Relaxed structures: NbVN2

In NbVN2, every Nb atom was replaced by Mo, Hf or W. Each began in the structure of NbVN2, and the atoms and the lattice relaxed within its symmetry.

NbVN2 (P-6), relaxed in vdW-DF2 (VASP):
{"group": "P-6", "cell": {"a": 5.059, "c": 5.656}, "sites": [["N", "6l", 0.0095, 0.3381, 0.2549], ["Nb", "1a", 0, 0, 0], ["Nb", "1e", "2/3", "1/3", 0], ["Nb", "1f", "2/3", "1/3", 0.5], ["V", "1b", 0, 0, 0.5], ["V", "1c", "1/3", "2/3", 0], ["V", "1d", "1/3", "2/3", 0.5]]}

NbVN2 (P-6), relaxed in r2SCAN (our DFT code):
{"group": "P-6", "cell": {"a": 4.938, "c": 5.528}, "sites": [["N", "6l", 0.0114, 0.3391, 0.2553], ["Nb", "1a", 0, 0, 0], ["Nb", "1e", "2/3", "1/3", 0], ["Nb", "1f", "2/3", "1/3", 0.5], ["V", "1b", 0, 0, 0.5], ["V", "1c", "1/3", "2/3", 0], ["V", "1d", "1/3", "2/3", 0.5]]}

MoVN2 (P-6), relaxed in PBEsol (our DFT code):
{"group": "P-6", "cell": {"a": 4.827, "c": 5.431}, "sites": [["Mo", "1a", 0, 0, 0], ["Mo", "1e", "2/3", "1/3", 0], ["Mo", "1f", "2/3", "1/3", 0.5], ["N", "6l", 0.0102, 0.3384, 0.2531], ["V", "1b", 0, 0, 0.5], ["V", "1c", "1/3", "2/3", 0], ["V", "1d", "1/3", "2/3", 0.5]]}

MoVN2 (P-6), relaxed in vdW-DF2 (VASP):
{"group": "P-6", "cell": {"a": 4.986, "c": 5.595}, "sites": [["Mo", "1a", 0, 0, 0], ["Mo", "1e", "2/3", "1/3", 0], ["Mo", "1f", "2/3", "1/3", 0.5], ["N", "6l", 0.0098, 0.3381, 0.2528], ["V", "1b", 0, 0, 0.5], ["V", "1c", "1/3", "2/3", 0], ["V", "1d", "1/3", "2/3", 0.5]]}

MoVN2 (P-6), relaxed in r2SCAN (our DFT code):
{"group": "P-6", "cell": {"a": 4.856, "c": 5.46}, "sites": [["Mo", "1a", 0, 0, 0], ["Mo", "1e", "2/3", "1/3", 0], ["Mo", "1f", "2/3", "1/3", 0.5], ["N", "6l", 0.0101, 0.3383, 0.2529], ["V", "1b", 0, 0, 0.5], ["V", "1c", "1/3", "2/3", 0], ["V", "1d", "1/3", "2/3", 0.5]]}

HfVN2 (P-6), relaxed in PBEsol (our DFT code):
{"group": "P-6", "cell": {"a": 5.027, "c": 5.52}, "sites": [["Hf", "1a", 0, 0, 0], ["Hf", "1e", "2/3", "1/3", 0], ["Hf", "1f", "2/3", "1/3", 0.5], ["N", "6l", 0.0195, 0.3445, 0.2572], ["V", "1b", 0, 0, 0.5], ["V", "1c", "1/3", "2/3", 0], ["V", "1d", "1/3", "2/3", 0.5]]}

HfVN2 (P-6), relaxed in vdW-DF2 (VASP):
{"group": "P-6", "cell": {"a": 5.188, "c": 5.683}, "sites": [["Hf", "1a", 0, 0, 0], ["Hf", "1e", "2/3", "1/3", 0], ["Hf", "1f", "2/3", "1/3", 0.5], ["N", "6l", 0.0132, 0.3412, 0.2558], ["V", "1b", 0, 0, 0.5], ["V", "1c", "1/3", "2/3", 0], ["V", "1d", "1/3", "2/3", 0.5]]}

HfVN2 (P-6), relaxed in r2SCAN (our DFT code):
{"group": "P-6", "cell": {"a": 5.061, "c": 5.547}, "sites": [["Hf", "1a", 0, 0, 0], ["Hf", "1e", "2/3", "1/3", 0], ["Hf", "1f", "2/3", "1/3", 0.5], ["N", "6l", 0.017, 0.3434, 0.2565], ["V", "1b", 0, 0, 0.5], ["V", "1c", "1/3", "2/3", 0], ["V", "1d", "1/3", "2/3", 0.5]]}

WVN2 (P-6), relaxed in vdW-DF2 (VASP):
{"group": "P-6", "cell": {"a": 4.99, "c": 5.643}, "sites": [["N", "6l", 0.0045, 0.3359, 0.2516], ["V", "1b", 0, 0, 0.5], ["V", "1c", "1/3", "2/3", 0], ["V", "1d", "1/3", "2/3", 0.5], ["W", "1a", 0, 0, 0], ["W", "1e", "2/3", "1/3", 0], ["W", "1f", "2/3", "1/3", 0.5]]}

WVN2 (P-6), relaxed in r2SCAN (our DFT code):
{"group": "P-6", "cell": {"a": 4.858, "c": 5.499}, "sites": [["N", "6l", 0.005, 0.3361, 0.2517], ["V", "1b", 0, 0, 0.5], ["V", "1c", "1/3", "2/3", 0], ["V", "1d", "1/3", "2/3", 0.5], ["W", "1a", 0, 0, 0], ["W", "1e", "2/3", "1/3", 0], ["W", "1f", "2/3", "1/3", 0.5]]}

HfVN2 (P-6), held on the lattice of NbVN2, relaxed in PBEsol (our DFT code):
{"group": "P-6", "cell": {"a": 4.908, "c": 5.494}, "sites": [["Hf", "1a", 0, 0, 0], ["Hf", "1e", "2/3", "1/3", 0], ["Hf", "1f", "2/3", "1/3", 0.5], ["N", "6l", 0.0208, 0.3448, 0.2578], ["V", "1b", 0, 0, 0.5], ["V", "1c", "1/3", "2/3", 0], ["V", "1d", "1/3", "2/3", 0.5]]}

HfVN2 (P-6), held on the lattice of NbVN2, relaxed in vdW-DF2 (VASP):
{"group": "P-6", "cell": {"a": 5.059, "c": 5.656}, "sites": [["Hf", "1a", 0, 0, 0], ["Hf", "1e", "2/3", "1/3", 0], ["Hf", "1f", "2/3", "1/3", 0.5], ["N", "6l", 0.0155, 0.3422, 0.2567], ["V", "1b", 0, 0, 0.5], ["V", "1c", "1/3", "2/3", 0], ["V", "1d", "1/3", "2/3", 0.5]]}

HfVN2 (P-6), held on the lattice of NbVN2, relaxed in r2SCAN (our DFT code):
{"group": "P-6", "cell": {"a": 4.938, "c": 5.528}, "sites": [["Hf", "1a", 0, 0, 0], ["Hf", "1e", "2/3", "1/3", 0], ["Hf", "1f", "2/3", "1/3", 0.5], ["N", "6l", 0.0186, 0.3439, 0.2573], ["V", "1b", 0, 0, 0.5], ["V", "1c", "1/3", "2/3", 0], ["V", "1d", "1/3", "2/3", 0.5]]}
